Relaxed structures: Sc6PtSe5

One point defect at a time was put into Sc6PtSe5: Se vacancy (site 1 of 3); Se vacancy (site 3 of 3). The perfect cell has 36 atoms. Its lattice was held, and the atoms relaxed.

Sc6PtSe5 (C2/m), relaxed in PBEsol:
{"group": "C2/m", "cell": {"a": 6.631, "b": 11.496, "c": 6.62, "beta": 109.64}, "sites": [["Pt", "2a", 0, 0, 0], ["Sc", "4i", 0.2425, 0, 0.7535], ["Sc", "8j", 0.2412, 0.1628, 0.2405], ["Se", "2d", 0, 0.5, 0.5], ["Se", "4g", 0, 0.3349, 0], ["Se", "4h", 0, 0.1723, 0.5]]}

A neutral Se vacancy (site 1 of 3) in Sc6PtSe5 (C2/m), 36-atom cell, relaxed in r2SCAN:
{"group": "C2/m", "cell": {"a": 12.889, "b": 11.671, "c": 11.006, "beta": 115.21}, "sites": [["Pt", "2c", 0, 0, 0.5], ["Pt", "4i", 0.1704, 0.5, 0.8348], ["Sc", "4i", 0.0009, 0, 0.2636], ["Sc", "4i", 0.1657, 0.5, 0.0705], ["Sc", "4i", 0.17, 0.5, 0.5972], ["Sc", "8j", 0.0112, 0.3435, 0.756], ["Sc", "8j", 0.1572, 0.1577, 0.5782], ["Sc", "8j", 0.1744, 0.1579, 0.088], ["Se", "4g", 0, 0.3255, 0], ["Se", "4h", 0, 0.3353, 0.5], ["Se", "4i", 0.1663, 0.5, 0.3331], ["Se", "8j", 0.1651, 0.1744, 0.3319], ["Se", "8j", 0.1669, 0.166, 0.8345]]}

A neutral Se vacancy (site 1 of 3) in Sc6PtSe5 (C2/m), 36-atom cell, relaxed in PBEsol:
{"group": "C2/m", "cell": {"a": 12.66, "b": 11.496, "c": 10.831, "beta": 115.23}, "sites": [["Pt", "2c", 0, 0, 0.5], ["Pt", "4i", 0.1706, 0.5, 0.8345], ["Sc", "4i", 0.0001, 0, 0.7429], ["Sc", "4i", 0.165, 0.5, 0.0765], ["Sc", "4i", 0.1698, 0.5, 0.5901], ["Sc", "8j", 0.0074, 0.3383, 0.7534], ["Sc", "8j", 0.1607, 0.1631, 0.5812], ["Sc", "8j", 0.1713, 0.1626, 0.0859], ["Se", "4g", 0, 0.3276, 0], ["Se", "4h", 0, 0.3361, 0.5], ["Se", "4i", 0.1665, 0.5, 0.333], ["Se", "8j", 0.1648, 0.1724, 0.332], ["Se", "8j", 0.1677, 0.1658, 0.8351]]}

A neutral Se vacancy (site 3 of 3) in Sc6PtSe5 (C2/m), 36-atom cell, relaxed in r2SCAN:
35
Lattice="1.115 -5.8354 6.3472 1.115 5.8354 6.3472 -8.9961 0 6.3398" pbc="T T T"
Sc -2.113 -0.001 1.504
Se -4.487 0.005 3.168
Sc -3.305 -1.842 4.843
Sc -0.124 0 4.83
Sc -3.316 1.846 4.841
Pt -2.255 0.007 6.345
Se -5.629 -1.94 6.352
Sc -1.206 -1.842 7.846
Sc -1.195 1.846 7.848
Sc -4.386 0 7.859
Se -0.011 -3.809 9.515
Se -3.405 -2.03 9.519
Se -6.753 -0.031 9.515
Se -0.023 0.005 9.521
Se -3.385 2.027 9.522
Se -6.753 3.789 9.515
Se 0.009 3.805 9.518
Sc -5.561 -1.825 11.21
Sc 1.172 -1.843 11.173
Sc -2.398 -0.001 11.185
Sc -5.575 1.841 11.192
Sc 1.183 1.838 11.172
Se -4.518 -3.901 12.672
Se -7.877 -1.94 12.677
Se -1.14 -1.932 12.692
Pt -4.522 0.011 12.722
Se -7.874 1.934 12.704
Se -1.14 1.939 12.692
Sc -6.816 -3.994 14.185
Sc -3.452 -1.843 14.21
Sc -6.64 0.006 14.239
Sc -3.464 1.838 14.212
Sc -6.831 4.01 14.166
Sc -4.637 0.006 17.484
Pt -6.754 0.011 19.002

A neutral Se vacancy (site 3 of 3) in Sc6PtSe5 (C2/m), 36-atom cell, relaxed in PBEsol:
35
Lattice="1.0915 -5.7482 6.235 1.0915 5.7482 6.235 -8.8558 0 6.2365" pbc="T T T"
Sc -2.146 -0.006 1.535
Sc 0.041 -3.894 4.729
Sc -3.284 -1.868 4.738
Sc -0.063 0.002 4.703
Sc -3.297 1.878 4.73
Sc 0.025 3.871 4.724
Se -5.545 -1.903 6.242
Pt -2.224 0.014 6.235
Sc -1.164 -1.868 7.733
Sc -1.152 1.878 7.741
Sc -4.385 0.002 7.768
Se -0.021 -3.769 9.349
Se -3.354 -1.983 9.347
Se -3.331 -5.744 9.351
Se -6.652 -0.026 9.354
Se -0.026 0.005 9.355
Se -3.336 1.979 9.357
Se -6.652 3.763 9.354
Se -0.003 3.765 9.359
Sc -2.303 -0.006 10.936
Sc -5.505 -1.851 10.986
Sc -5.522 1.871 10.971
Se -4.457 -3.848 12.451
Se -7.759 -1.903 12.466
Se -1.133 -1.899 12.47
Pt -4.459 0.008 12.497
Se -7.756 1.9 12.491
Se -1.133 1.902 12.47
Sc -6.691 -3.877 13.972
Sc -3.382 -1.877 13.982
Sc -6.601 -0.001 14.025
Sc -3.398 1.855 13.977
Sc -6.707 3.897 13.956
Sc -4.52 -0.001 17.153
Pt -6.662 0.008 18.68
